Zr2AuZn (P4mm)

This crystal was derived from Zr2AuAg (P4mm) by replacing Ag by Zn.

Our DFT code relaxed the cell in r2SCAN, with our DFT code's soft PAW datasets, plane waves to 500 eV, Gaussian smearing of 0.1 eV. A copy was also relaxed with PBEsol (our DFT code).

Computing times, on virtual CPUs of a shared AMD EPYC server
Method | k-points | One run
r2SCAN (our DFT code) | 10×10×5 | 36 s on 1 CPU
PBEsol (our DFT code) | 10×10×5 | 29 s on 1 CPU
rSCAN (GPAW) | 10×10×5 | not given
HSE06 (our DFT code) | 8×8×4 | 67 s on 2 CPUs
One run is the wall time to compute the 4-atom cell from scratch, at fixed geometry with those k-points, plus any analysis of its bands, orbitals and charges, which differs between methods.

The plasma energy is the unscreened one, from the bands' slopes on the Fermi surface, which was sampled on a fine grid of its own, and not on the k-mesh. It is not the plasmon's energy, which is shifted by transitions between bands. Among metals that have been measured, Drude fits to optical data mostly come within 10% of such values for simple and noble metals. They are up to about 40% lower for transition metals and their compounds, and lower still for strongly correlated ones. The mean over directions is a root mean square, and can be far from the value in any one direction: here the values in the basal plane and along c differ by a factor of up to 1.9. Spin-orbit coupling can matter with Au: in tests on metals with 5d elements, it lowered the plasma energy by 5% typically and 17% at most. The resistivity is only the part that phonons cause in a perfect, ordered crystal, by the Boltzmann equation with harmonic phonons and no thermal expansion. In tests, half of 74 compounds measured 1.1 to 2 times r2SCAN's value, or 1.2 to 2.1 times PBEsol's, in part from their defects. A quarter measured more, carbides often several times as much, and a few about a third less than was computed. Spin-orbit coupling is left out, and can matter with Au: in tests with Ta, W, Re, Ir and Pt, leaving it out put the resistivity 4 to 36% low. The mean over directions is the inverse of the mean conductivity, and is near a polycrystal's value.

The crystal is tetragonal (P4mm). Its primitive cell in JSON:
{"lattice_angstrom": [[3.4499, 0.0, 0.0], [0.0, 3.4499, 0.0], [0.0, 0.0, 6.496]], "species": ["Zr", "Zr", "Zn", "Au"], "fractional": [[0.0, 0.0, 0.0004], [0.5, 0.5, 0.2992], [0.0, 0.0, 0.5385], [0.5, 0.5, 0.7559]]}

Property | r2SCAN | PBEsol
Formation energy (eV/atom) | −0.389 | −0.369
Volume per atom (Å³) | 19.33 | 18.79
Resistivity from phonons at 300 K (mean over directions), in μΩ cm | 25.5 | 25.1
Drude plasma energy (mean over directions), in eV | 3.76 | 3.81

It has no band gap in r2SCAN, and the states at the Fermi level are mainly Zr d. It has none in HSE06 either.

At 0 K, r2SCAN finds no imaginary vibration in a supercell of 128 atoms.